Relaxed structures: GeSi5C6

The amount of Al in GeSi5C6 was varied, by putting it in place of one Si atom (site 4 of 5) in cells of 60, 36 and 24 atoms. In each cell the atoms and the lattice relaxed.

GeSi5C6 (Cm), relaxed in r2SCAN+D3(BJ):
{"group": "Cm", "cell": {"a": 11.073, "b": 3.011, "c": 9.573, "beta": 124.14}, "sites": [["C", "2a", 0.013, 0, 0.8419], ["C", "2a", 0.1844, 0.5, 0.4826], ["C", "2a", 0.3054, 0, 0.3283], ["C", "2a", 0.4242, 0, 0.054], ["C", "2a", 0.4253, 0, 0.5242], ["C", "2a", 0.4447, 0.5, 0.158], ["Ge", "2a", 0.2113, 0, 0.8554], ["Si", "2a", 0.0438, 0.5, 0.9696], ["Si", "2a", 0.1238, 0.5, 0.6227], ["Si", "2a", 0.1401, 0, 0.3471], ["Si", "2a", 0.2946, 0.5, 0.2049], ["Si", "2a", 0.3895, 0.5, 0.6114]]}

GeSi5C6 (Cm), relaxed in rVV10:
{"group": "Cm", "cell": {"a": 11.233, "b": 3.049, "c": 9.692, "beta": 124.19}, "sites": [["C", "2a", 0.0111, 0, 0.8418], ["C", "2a", 0.1848, 0.5, 0.4825], ["C", "2a", 0.3053, 0, 0.3285], ["C", "2a", 0.4245, 0, 0.5234], ["C", "2a", 0.4268, 0, 0.0561], ["C", "2a", 0.4454, 0.5, 0.159], ["Ge", "2a", 0.212, 0, 0.8547], ["Si", "2a", 0.0435, 0.5, 0.9692], ["Si", "2a", 0.1224, 0.5, 0.6206], ["Si", "2a", 0.14, 0, 0.3475], ["Si", "2a", 0.2946, 0.5, 0.2051], ["Si", "2a", 0.3896, 0.5, 0.6116]]}

GeSi5C6 (Cm), relaxed in r2SCAN+D3(BJ)-ATM:
{"group": "Cm", "cell": {"a": 11.082, "b": 3.014, "c": 9.58, "beta": 124.14}, "sites": [["C", "2a", 0.013, 0, 0.8419], ["C", "2a", 0.1845, 0.5, 0.4826], ["C", "2a", 0.3053, 0, 0.3283], ["C", "2a", 0.4243, 0, 0.054], ["C", "2a", 0.4252, 0, 0.5242], ["C", "2a", 0.4447, 0.5, 0.1581], ["Ge", "2a", 0.2113, 0, 0.8552], ["Si", "2a", 0.0438, 0.5, 0.9695], ["Si", "2a", 0.1237, 0.5, 0.6227], ["Si", "2a", 0.1401, 0, 0.3472], ["Si", "2a", 0.2946, 0.5, 0.2049], ["Si", "2a", 0.3895, 0.5, 0.6114]]}

GeSi5C6 (Cm), relaxed in HSE06+D3(BJ):
{"group": "Cm", "cell": {"a": 11.0, "b": 2.982, "c": 9.513, "beta": 124.09}, "sites": [["C", "2a", 0.0129, 0, 0.8416], ["C", "2a", 0.1844, 0.5, 0.4825], ["C", "2a", 0.3063, 0, 0.3288], ["C", "2a", 0.4237, 0, 0.0547], ["C", "2a", 0.4253, 0, 0.5234], ["C", "2a", 0.4446, 0.5, 0.1568], ["Ge", "2a", 0.2109, 0, 0.8574], ["Si", "2a", 0.0433, 0.5, 0.97], ["Si", "2a", 0.124, 0.5, 0.6231], ["Si", "2a", 0.1403, 0, 0.3463], ["Si", "2a", 0.2949, 0.5, 0.2044], ["Si", "2a", 0.3893, 0.5, 0.611]]}

Al substituting for Si (site 4 of 5) in GeSi5C6 (Cm), 4% Al, relaxed in r2SCAN+D3(BJ):
60
Lattice="-0.9926 7.5958 -5.4057 -0.9926 -7.5958 -5.4057 -6.8489 0 6.7278" pbc="T T T"
C -3.014 0 -9.567
Ge -2.602 -3.041 -7.515
Ge -2.598 0.004 -7.504
Ge -2.598 3.034 -7.504
Si -4.318 -1.521 -6.938
Si -4.345 1.519 -6.936
C -5.172 -1.521 -5.351
C -5.246 1.519 -5.403
Si -6.176 0.006 -4.926
Si -1.104 -6.077 -4.714
Si -1.111 -3.029 -4.708
Si -1.068 -0.008 -4.698
Si -1.068 3.047 -4.698
Si -1.111 6.067 -4.708
C -2.022 -4.558 -4.161
C -2.033 -1.512 -4.163
C -2.033 4.55 -4.163
C -1.898 1.519 -4.121
Si -3.863 -4.563 -3.994
Si -3.876 -1.521 -3.98
Al -3.841 1.519 -4.006
Si -3.876 4.559 -3.98
C -4.385 -6.077 -3.046
C -4.376 -3.056 -3.037
C -5.947 -3.033 -2.999
C -4.429 -0.075 -2.996
C -5.992 -0.009 -3
C -5.992 3.047 -3
C -4.429 3.113 -2.996
C -4.376 6.095 -3.037
Si -6.832 -1.526 -2.294
Si -6.823 1.519 -2.3
Ge -1.609 -1.516 -2.109
Ge -1.62 1.519 -2.111
Si -3.325 -3.037 -1.532
Si -3.36 -0.007 -1.547
Si -3.36 3.045 -1.547
C -6.876 1.519 -0.351
C -6.89 -4.527 -0.346
C -6.882 -1.516 -0.347
C -6.882 4.555 -0.347
C -7.667 -6.077 0.117
C -7.651 -3.037 0.125
C -4.18 -3.037 0.054
C -7.639 -0.003 0.13
C -4.174 0.002 0.06
C -7.639 3.041 0.13
C -4.174 3.036 0.06
C -7.651 6.075 0.125
Si -5.183 -4.564 0.479
Si -5.178 -1.52 0.484
Si -5.177 1.519 0.486
Si -5.178 4.558 0.484
Si -2.871 0.006 1.412
C -4.955 -1.524 2.407
C -4.972 1.519 2.41
Si -5.84 -3.032 3.112
Si -5.81 -0.019 3.116
Si -5.81 3.057 3.116
C -5.897 -0.03 5.06

Al substituting for Si (site 4 of 5) in GeSi5C6 (Cm), 4% Al, relaxed in rVV10:
60
Lattice="-1.0099 7.6885 -5.4842 -1.0099 -7.6885 -5.4842 -6.9202 0 6.8165" pbc="T T T"
C -3.063 0.001 -9.724
Ge -2.645 -3.071 -7.613
Ge -2.637 0.013 -7.607
Ge -2.637 3.062 -7.607
Si -4.392 -1.53 -7.043
Si -4.425 1.538 -7.04
C -5.313 1.538 -5.479
C -5.234 -1.538 -5.428
Si -6.253 0.006 -5.005
Si -1.123 -6.151 -4.788
Si -1.129 -3.067 -4.779
Si -1.083 -0.008 -4.765
Si -1.083 3.083 -4.765
Si -1.129 6.142 -4.779
C -2.053 -4.614 -4.24
C -2.06 -1.531 -4.235
C -1.928 1.538 -4.194
C -2.06 4.607 -4.235
Si -3.911 -4.618 -4.057
Al -3.888 1.538 -4.07
Si -3.922 -1.538 -4.04
Si -3.922 4.613 -4.04
C -4.445 -6.151 -3.098
C -6.018 -3.071 -3.052
C -4.436 -3.093 -3.087
C -6.061 -0.01 -3.05
C -6.061 3.085 -3.05
C -4.436 6.168 -3.087
C -4.487 -0.074 -3.045
C -4.487 3.149 -3.045
Si -6.913 -1.543 -2.335
Si -6.904 1.538 -2.342
Ge -1.635 -1.542 -2.129
Ge -1.649 1.538 -2.136
Si -3.382 -3.083 -1.559
Si -3.415 -0.012 -1.574
Si -3.415 3.087 -1.574
C -6.965 -4.577 -0.36
C -6.955 -1.533 -0.361
C -6.947 1.538 -0.364
C -6.955 4.608 -0.361
C -7.747 -6.151 0.117
C -7.725 -3.075 0.128
C -4.224 -3.075 0.056
C -7.709 -0.005 0.136
C -4.219 0.002 0.06
C -7.709 3.081 0.136
C -4.219 3.074 0.06
C -7.725 6.151 0.128
Si -5.244 -4.619 0.479
Si -5.235 -1.539 0.482
Si -5.234 1.538 0.484
Si -5.235 4.614 0.482
Si -2.901 0.005 1.427
C -5.008 -1.542 2.432
C -5.024 1.538 2.436
Si -5.903 -3.07 3.149
Si -5.874 -0.019 3.152
Si -5.874 3.094 3.152
C -5.955 -0.037 5.124

Al substituting for Si (site 4 of 5) in GeSi5C6 (Cm), 4% Al, relaxed in r2SCAN+D3(BJ)-ATM:
60
Lattice="-0.9936 7.6032 -5.4101 -0.9936 -7.6032 -5.4101 -6.8527 0 6.7327" pbc="T T T"
C -3.015 0 -9.571
Ge -2.603 -3.052 -7.523
Ge -2.604 -0.002 -7.507
Ge -2.604 3.043 -7.507
Si -4.321 -1.53 -6.944
Si -4.346 1.521 -6.943
C -5.176 -1.523 -5.356
C -5.248 1.521 -5.409
Si -6.179 0.007 -4.932
Si -1.104 -6.083 -4.716
Si -1.112 -3.031 -4.712
Si -1.07 -0.008 -4.704
Si -1.07 3.05 -4.704
Si -1.112 6.073 -4.712
C -2.022 -4.562 -4.161
C -2.035 -1.513 -4.169
C -2.035 4.554 -4.169
C -1.9 1.521 -4.125
Si -3.866 -4.568 -3.996
Si -3.879 -1.523 -3.984
Al -3.844 1.521 -4.01
Si -3.879 4.564 -3.984
C -4.388 -6.083 -3.048
C -4.378 -3.059 -3.04
C -5.951 -3.037 -3.002
C -4.432 -0.075 -2.999
C -5.996 -0.009 -3.004
C -5.996 3.05 -3.004
C -4.432 3.117 -2.999
C -4.378 6.1 -3.04
Si -6.837 -1.528 -2.296
Si -6.826 1.521 -2.303
Ge -1.61 -1.51 -2.113
Ge -1.621 1.521 -2.114
Si -3.327 -3.032 -1.534
Si -3.364 -0.004 -1.549
Si -3.364 3.045 -1.549
C -6.881 1.521 -0.353
C -6.893 -4.532 -0.347
C -6.886 -1.518 -0.348
C -6.886 4.559 -0.348
C -7.672 -6.083 0.119
C -7.655 -3.041 0.126
C -4.182 -3.039 0.054
C -7.645 -0.003 0.127
C -4.176 0.002 0.061
C -7.645 3.045 0.127
C -4.176 3.039 0.061
C -7.655 6.082 0.126
Si -5.185 -4.568 0.478
Si -5.181 -1.521 0.484
Si -5.18 1.521 0.486
Si -5.181 4.563 0.484
Si -2.872 0.006 1.415
C -4.957 -1.525 2.408
C -4.975 1.521 2.412
Si -5.843 -3.034 3.114
Si -5.814 -0.019 3.117
Si -5.814 3.06 3.117
C -5.9 -0.03 5.064

Al substituting for Si (site 4 of 5) in GeSi5C6 (Cm), 4% Al, relaxed in HSE06+D3(BJ):
60
Lattice="-0.9866 7.521 -5.3686 -0.9866 -7.521 -5.3686 -6.814 0 6.6828" pbc="T T T"
C -2.999 0 -9.5
Ge -2.57 -3.025 -7.483
Ge -2.575 -0.009 -7.464
Ge -2.575 3.017 -7.464
Si -4.291 -1.521 -6.889
Si -4.312 1.504 -6.89
C -5.217 1.504 -5.37
C -5.147 -1.507 -5.316
Si -6.145 0.006 -4.887
Si -1.094 -6.017 -4.684
Si -1.104 -2.998 -4.682
Si -1.062 -0.01 -4.676
Si -1.062 3.019 -4.676
Si -1.104 6.006 -4.682
C -2.012 -4.512 -4.131
C -2.029 -1.496 -4.143
C -1.89 1.504 -4.097
C -2.029 4.505 -4.143
Si -3.845 -4.518 -3.964
Si -3.86 -1.506 -3.954
Al -3.822 1.504 -3.983
Si -3.86 4.514 -3.954
C -4.368 -6.017 -3.019
C -5.909 -3.003 -2.969
C -4.357 -3.026 -3.01
C -4.413 -0.072 -2.97
C -5.958 -0.009 -2.973
C -5.958 3.017 -2.973
C -4.413 3.081 -2.97
C -4.357 6.034 -3.01
Si -6.799 -1.513 -2.269
Si -6.787 1.504 -2.276
Ge -1.584 -1.487 -2.114
Ge -1.592 1.504 -2.109
Si -3.304 -2.991 -1.521
Si -3.342 0 -1.535
Si -3.342 3.009 -1.535
C -6.86 -4.49 -0.333
C -6.855 -1.504 -0.335
C -6.85 1.504 -0.34
C -6.855 4.513 -0.335
C -7.614 -6.017 0.113
C -7.604 -3.006 0.12
C -4.161 -3.006 0.053
C -7.595 -0.003 0.118
C -4.154 0.002 0.061
C -7.595 3.011 0.118
C -4.154 3.007 0.061
C -7.604 6.014 0.12
Si -5.158 -4.519 0.481
Si -5.156 -1.505 0.489
Si -5.155 1.504 0.491
Si -5.156 4.513 0.489
Si -2.859 0.006 1.404
C -4.923 -1.509 2.399
C -4.942 1.504 2.402
Si -5.812 -3 3.099
Si -5.782 -0.019 3.103
Si -5.782 3.027 3.103
C -5.874 -0.023 5.036

Al substituting for Si (site 4 of 5) in GeSi5C6 (Cm), 6.67% Al, relaxed in r2SCAN+D3(BJ):
36
Lattice="-0.983 4.5713 -5.3924 -0.983 -4.5713 -5.3924 -7.8617 4.5713 1.3364" pbc="T T T"
C -2.994 -0.004 -9.519
C -5.369 1.524 -8.438
Si -7.8 3.058 -7.672
Ge -2.611 0.007 -7.468
Ge -2.611 3.041 -7.468
Si -4.351 1.524 -6.921
Si -4.342 4.575 -6.926
C -7.89 3.073 -5.726
C -7.88 6.095 -5.729
C -5.25 1.524 -5.389
C -5.169 -1.524 -5.328
C -8.669 1.524 -5.253
C -8.653 4.567 -5.257
C -5.169 4.572 -5.328
C -8.653 7.623 -5.257
Si -6.173 0.007 -4.91
Si -6.173 3.041 -4.91
Si -6.168 6.095 -4.902
Si -1.096 -3.048 -4.685
Si -1.064 -0.004 -4.683
Si -1.064 3.052 -4.683
C -2.011 -1.52 -4.127
C -1.898 1.524 -4.112
Si -3.871 -1.519 -3.964
Al -3.838 1.524 -4
Si -3.871 4.566 -3.964
C -4.414 -0.064 -2.987
C -5.975 -0.003 -2.982
C -5.975 3.051 -2.982
C -4.414 3.111 -2.987
C -5.965 6.095 -2.983
Si -6.818 1.524 -2.285
Si -6.817 4.561 -2.279
Ge -1.618 1.524 -2.101
Si -3.359 3.044 -1.533
C -6.907 4.546 -0.333

Al substituting for Si (site 4 of 5) in GeSi5C6 (Cm), 6.67% Al, relaxed in rVV10:
36
Lattice="-1.0023 4.6201 -5.4746 -1.0023 -4.6201 -5.4746 -7.9539 4.6201 1.3454" pbc="T T T"
C -3.045 -0.005 -9.68
C -5.451 1.54 -8.572
Si -7.906 3.091 -7.797
Ge -2.65 0.008 -7.579
Ge -2.65 3.072 -7.579
Si -4.434 1.54 -7.031
Si -4.424 4.618 -7.036
C -7.987 3.11 -5.823
C -7.974 6.16 -5.827
C -5.319 1.54 -5.47
C -5.236 -1.54 -5.41
C -5.236 4.62 -5.41
C -8.769 1.54 -5.335
C -8.747 4.613 -5.335
C -8.747 7.707 -5.335
Si -6.256 0.007 -4.992
Si -6.256 3.073 -4.992
Si -6.249 6.16 -4.984
Si -1.116 -3.08 -4.761
Si -1.079 -0.004 -4.757
Si -1.079 3.084 -4.757
C -2.043 -1.535 -4.205
C -1.93 1.54 -4.189
Al -3.887 1.54 -4.068
Si -3.92 -1.535 -4.031
Si -3.92 4.615 -4.031
C -4.477 -0.064 -3.039
C -6.048 -0.005 -3.036
C -6.048 3.085 -3.036
C -4.477 3.144 -3.039
C -6.039 6.16 -3.038
Si -6.903 1.54 -2.33
Si -6.903 4.609 -2.322
Ge -1.643 1.54 -2.132
Si -3.422 3.082 -1.562
C -6.985 4.59 -0.348

Al substituting for Si (site 4 of 5) in GeSi5C6 (Cm), 6.67% Al, relaxed in r2SCAN+D3(BJ)-ATM:
36
Lattice="-0.984 4.5744 -5.3975 -0.984 -4.5744 -5.3975 -7.8681 4.5744 1.3374" pbc="T T T"
C -2.996 -0.004 -9.528
C -5.373 1.525 -8.446
Si -7.806 3.06 -7.679
Ge -2.613 0.007 -7.476
Ge -2.613 3.043 -7.476
Si -4.356 1.525 -6.927
Si -4.347 4.576 -6.932
C -7.897 3.075 -5.731
C -7.886 6.099 -5.735
C -5.255 1.525 -5.394
C -5.174 -1.525 -5.333
C -8.677 1.525 -5.258
C -8.661 4.57 -5.261
C -5.174 4.575 -5.333
C -8.661 7.629 -5.261
Si -6.179 0.007 -4.914
Si -6.179 3.043 -4.914
Si -6.173 6.099 -4.907
Si -1.097 -3.05 -4.69
Si -1.064 -0.004 -4.688
Si -1.064 3.054 -4.688
C -2.012 -1.521 -4.131
C -1.9 1.525 -4.116
Si -3.874 -1.52 -3.969
Al -3.841 1.525 -4.004
Si -3.874 4.57 -3.969
C -4.418 -0.064 -2.991
C -5.979 -0.004 -2.985
C -5.979 3.053 -2.985
C -4.418 3.114 -2.991
C -5.97 6.099 -2.986
Si -6.822 1.525 -2.288
Si -6.822 4.564 -2.281
Ge -1.621 1.525 -2.103
Si -3.363 3.048 -1.535
C -6.913 4.549 -0.334

Al substituting for Si (site 4 of 5) in GeSi5C6 (Cm), 6.67% Al, relaxed in HSE06+D3(BJ):
36
Lattice="-0.9726 4.5316 -5.3499 -0.9726 -4.5316 -5.3499 -7.8226 4.5316 1.3338" pbc="T T T"
C -2.972 -0.004 -9.445
C -5.337 1.511 -8.367
Si -7.749 3.03 -7.598
Ge -2.583 0.006 -7.417
Ge -2.583 3.016 -7.417
Si -4.318 1.511 -6.863
Si -4.308 4.536 -6.867
C -7.853 3.041 -5.665
C -7.844 6.042 -5.668
C -5.142 -1.511 -5.285
C -5.224 1.511 -5.347
C -5.142 4.532 -5.285
C -8.61 1.511 -5.212
C -8.601 4.529 -5.218
C -8.601 7.555 -5.218
Si -6.141 0.006 -4.86
Si -6.141 3.015 -4.86
Si -6.135 6.042 -4.854
Si -1.084 -3.021 -4.652
Si -1.052 -0.005 -4.653
Si -1.052 3.026 -4.653
C -1.999 -1.506 -4.096
C -1.886 1.511 -4.08
Al -3.816 1.511 -3.971
Si -3.85 -1.505 -3.932
Si -3.85 4.526 -3.932
C -4.393 -0.062 -2.958
C -4.393 3.083 -2.958
C -5.936 -0.003 -2.946
C -5.936 3.024 -2.946
C -5.924 6.042 -2.947
Si -6.778 1.511 -2.254
Si -6.777 4.523 -2.248
Ge -1.598 1.511 -2.087
Si -3.336 3.016 -1.517
C -6.881 4.512 -0.315

Al substituting for Si (site 4 of 5) in GeSi5C6 (Cm), 10% Al, relaxed in r2SCAN+D3(BJ):
24
Lattice="0.9623 1.5299 5.3721 0.0004 -6.125 0.0011 7.8876 -1.5316 -1.3658" pbc="T T T"
Si 7.805 -3.053 -0.65
Si 7.815 -6.137 -0.643
C 6.991 -4.596 -0.063
C 6.865 -1.533 -0.07
Al 5.031 -4.598 0.019
Si 4.981 -1.529 0.081
C 4.458 -6.175 1.035
C 4.435 -3.015 1.006
C 2.901 -6.131 1.062
C 2.867 -3.054 1.051
Si 2.055 -4.608 1.75
Si 2.034 -1.515 1.753
Ge 7.215 -4.584 1.954
Ge 7.192 -1.546 1.976
Si 5.492 -6.117 2.499
Si 5.448 -3.074 2.485
C 1.919 -4.617 3.698
C 1.921 -1.505 3.698
C 4.562 -3.069 4.024
C 4.646 0.006 4.083
C 1.138 -3.071 4.175
C 1.135 0.002 4.162
Si 3.648 -4.589 4.508
Si 3.65 -1.537 4.499

Al substituting for Si (site 4 of 5) in GeSi5C6 (Cm), 10% Al, relaxed in rVV10:
24
Lattice="0.9797 1.5492 5.4481 0.0002 -6.2023 0.0012 7.9731 -1.5507 -1.3749" pbc="T T T"
Si 7.902 -6.213 -0.642
Si 7.893 -3.093 -0.648
C 7.066 -4.653 -0.063
C 6.944 -1.552 -0.067
Al 5.087 -4.656 0.028
Si 5.039 -1.548 0.09
C 4.482 -3.053 1.025
C 4.503 -6.253 1.054
C 2.935 -6.209 1.076
C 2.904 -3.092 1.066
Si 2.08 -4.666 1.773
Si 2.057 -1.535 1.777
Ge 7.289 -4.642 1.998
Ge 7.268 -1.565 2.024
Si 5.542 -6.195 2.539
Si 5.496 -3.112 2.525
C 1.95 -4.678 3.748
C 1.952 -1.521 3.748
C 4.622 -3.108 4.091
C 1.164 -3.111 4.241
C 1.165 0.003 4.228
C 4.707 0.006 4.15
Si 3.694 -4.647 4.571
Si 3.696 -1.557 4.562

Al substituting for Si (site 4 of 5) in GeSi5C6 (Cm), 10% Al, relaxed in HSE06+D3(BJ):
24
Lattice="0.9539 1.5157 5.3332 0.0008 -6.0671 0.0008 7.8494 -1.5177 -1.3613" pbc="T T T"
Si 7.768 -3.022 -0.657
Si 7.779 -6.082 -0.65
C 6.956 -4.553 -0.07
C 6.825 -1.518 -0.079
Al 5.007 -4.555 0.008
Si 4.953 -1.515 0.076
C 4.432 -6.114 1.027
C 2.855 -3.026 1.048
C 4.405 -2.99 0.997
C 2.892 -6.073 1.06
Si 2.045 -4.565 1.744
Si 2.024 -1.501 1.747
Ge 7.191 -4.539 1.929
Ge 7.166 -1.532 1.946
Si 5.466 -6.058 2.479
Si 5.42 -3.047 2.463
C 1.899 -4.57 3.679
C 1.899 -1.496 3.68
C 4.532 -3.04 3.988
C 4.616 0.006 4.05
C 1.141 -3.039 4.136
C 1.132 0.003 4.124
Si 3.622 -4.546 4.48
Si 3.625 -1.522 4.469
